Relaxed structures: Zr4C3N

In Zr4C3N, every Zr atom was replaced by V, Nb or Hf. Each began in the structure of Zr4C3N, and the atoms and the lattice relaxed within its symmetry.

Nb4C3N (Pm-3m), held on the lattice of Zr4C3N, relaxed in PBEsol (VASP):
{"group": "Pm-3m", "cell": {"a": 4.643}, "sites": [["C", "3c", 0, 0.5, 0.5], ["N", "1a", 0, 0, 0], ["Nb", "1b", 0.5, 0.5, 0.5], ["Nb", "3d", 0, 0, 0.5]]}
